Relaxed structures: Nd2Sn2O7

One point defect at a time was put into Nd2Sn2O7: O vacancy (next to 4 Nd); Nd vacancy; Sn interstitial. The perfect cell has 44 atoms. Its lattice was held, and the atoms relaxed.

Nd2Sn2O7 (Fd-3m), spin-polarized, relaxed in PBEsol:
{"group": "Fd-3m", "origin": 2, "cell": {"a": 10.546}, "sites": [["Nd", "16c", 0, 0, 0], ["O", "8a", 0.125, 0.125, 0.125], ["O", "48f", 0.0854, 0.375, 0.875], ["Sn", "16d", 0, 0, 0.5]]}

Nd2Sn2O7 (Fd-3m), spin-polarized, relaxed in r2SCAN:
{"group": "Fd-3m", "origin": 2, "cell": {"a": 10.587}, "sites": [["Nd", "16d", 0, 0, 0.5], ["O", "8b", 0.125, 0.125, 0.625], ["O", "48f", 0.0831, 0.375, 0.375], ["Sn", "16c", 0, 0, 0]]}

A neutral O vacancy (next to 4 Nd) in Nd2Sn2O7 (Fd-3m), 44-atom cell, spin-polarized, relaxed in PBEsol:
{"group": "P-4m2", "cell": {"a": 7.457, "c": 10.546}, "sites": [["Nd", "4j", 0, 0.2491, 0.876], ["Nd", "4k", 0.2464, 0.5, 0.6269], ["O", "1a", 0, 0, 0], ["O", "2e", 0, 0, 0.2914], ["O", "2f", 0.5, 0.5, 0.2132], ["O", "2g", 0, 0.5, 0.0399], ["O", "2g", 0, 0.5, 0.4607], ["O", "2g", 0, 0.5, 0.7451], ["O", "4h", 0.2908, 0.2908, 0], ["O", "4i", 0.2126, 0.2126, 0.5], ["O", "8l", 0.2106, 0.2906, 0.2508], ["Sn", "4j", 0, 0.2504, 0.3751], ["Sn", "4k", 0.2501, 0.5, 0.1254]]}
